CoGa2 (P4/mmm)

CoGa2 was built from CuGa2 (P4/mmm) by replacing Cu by Ag, then replacing Ag by Co.

We optimised the atoms and lattice with plane-wave PBE in GPAW, keeping the symmetry. We then ran r2SCAN (VASP) on the result. For comparison we relaxed it with the machine-learned potential PET-OMat-S and PBEsol (VASP).

Computing times, on virtual CPUs of a shared server
Method | k-points | One run
PBE (GPAW) | 13×13×6 | 53 s on 2 CPUs
PBEsol (VASP) | 13×13×6 | not given
r2SCAN (VASP) | 13×13×6 | not given
PET-OMat-S | n/a | under 1 s on 1 CPU
One run is the wall time to compute the 3-atom cell from scratch, at fixed geometry with those k-points, plus any analysis of its bands, orbitals and charges, which differs between methods.

The density of states is a broadened average over interpolated bands, and can be 20% or more from the value at the Fermi level itself. The properties listed below are for a state with no moment on Co. The Fermi velocity is from interpolated bands, which at times puts it 10 to 20% too low.

The crystal is tetragonal (P4/mmm). Its primitive cell in POSCAR format:
CoGa2
1.0
-1.9621 0 1.9621
-1.9621 0 -1.9621
0 -5.7084 0
Co Ga
1 2
Direct
0 0 0
0.5 0.5 0.7254
0.5 0.5 0.2746

Property | Method and value
Formation energy (eV/atom) | PBE gives −0.221, PET-OMat-S gives −0.224, PBEsol gives −0.277
Volume per atom (Å³) | PBE gives 14.65, PET-OMat-S gives 14.65, PBEsol gives 13.82
Bulk modulus (GPa) | PBE gives 116, PET-OMat-S gives 112, PBEsol gives 130
Density of states at E_F (states/eV per atom) | PBE gives 0.45, r2SCAN gives 0.37, PBEsol gives 0.44
Shear modulus (GPa) | PBE gives 56, PET-OMat-S gives 53, PBEsol gives 60
Debye temperature from elasticity (K) | PBE gives 370, PET-OMat-S gives 360, PBEsol gives 382
Highest phonon at Γ (cm⁻¹) | PBE gives 245, PET-OMat-S gives 231, PBEsol gives 253
Mean Fermi velocity (10⁵ m/s) | PBE gives 5.1, r2SCAN gives 5.9, PBEsol gives 5.3

It has no band gap in PBE, and the states at the Fermi level are mainly Co d.

At 0 K, PBE finds no imaginary vibration at the zone centre.